Crystal record: Pb2MnS3 (C2/m)

The starting structure is that of PbS (Fm-3m), with 1/3 of the Pb replaced by Mn in one ordered arrangement.

Method
Quantum ESPRESSO relaxed the cell in PBEsol, with GBRV 1.5 ultrasoft PBEsol pseudopotentials, cutoffs of 40 Ry for the orbitals and 320 Ry for the density, and Gaussian smearing of 0.02 eV. That geometry also served for PBE (VASP). A copy was also relaxed with the machine-learned potential MACE-MPA-0.

Computing times, on virtual CPUs of a shared server
Method | k-points | One run
PBEsol (Quantum ESPRESSO) | 7×4×3 | 4.6 min on 8 CPUs
PBE (VASP) | 7×4×3 | not given
MACE-MPA-0 | n/a | under 1 s on 1 CPU
One run is the wall time to compute the 12-atom cell from scratch, at fixed geometry with those k-points, plus any analysis of its bands, orbitals and charges, which differs between methods.

The relaxed crystal lies within 0.1 Å of the higher symmetry P-3m1. In a test of crystals so near a higher symmetry, about one in twenty had stopped over 1 meV per atom short of its minimum. Spin-orbit coupling is left out of the properties listed below, though the crystal holds Pb. The formation energy's elemental references include antiferromagnetic fcc Mn and the S8 molecule. Bulk Pb2MnS3 was computed with one antiparallel order, which can lower its symmetry. At its relaxed geometry under PBEsol, the parallel order ends about 40 meV per magnetic atom higher, and no other order was tried.

Structure
The crystal is monoclinic (C2/m). Its 12-atom cell in fractional coordinates:
a, b, c = 3.925, 6.834, 9.93 Å; α, β, γ = 90.09°, 90°, 90°
S 0.5 0.1653 0.6288
S 0 0.3347 0.3712
S 0 0 0
S 0 0.6653 0.6288
S 0.5 0.8347 0.3712
S 0.5 0.5 0
Mn 0 0 0.5
Mn 0.5 0.5 0.5
Pb 0 0.3332 0.8181
Pb 0.5 0.1668 0.1819
Pb 0.5 0.8332 0.8181
Pb 0 0.6668 0.1819

Mn has 6 S at 2.60 to 2.62 Å; Pb has 6 S at 2.90 to 2.95 Å.

Stability
At 0 K, MACE-MPA-0 finds no imaginary vibration in a supercell of 48 atoms.

Properties
Property | PBEsol | MACE-MPA-0 | PBE
Band gap (eV) | 0.00 | n/a | 0.10
Formation energy (eV/atom) | −0.489 | −0.483 | n/a
Volume per atom (Å³) | 22.20 | 23.56 | n/a
Bulk modulus (GPa) | n/a | 59 | n/a

It has no band gap in PBEsol.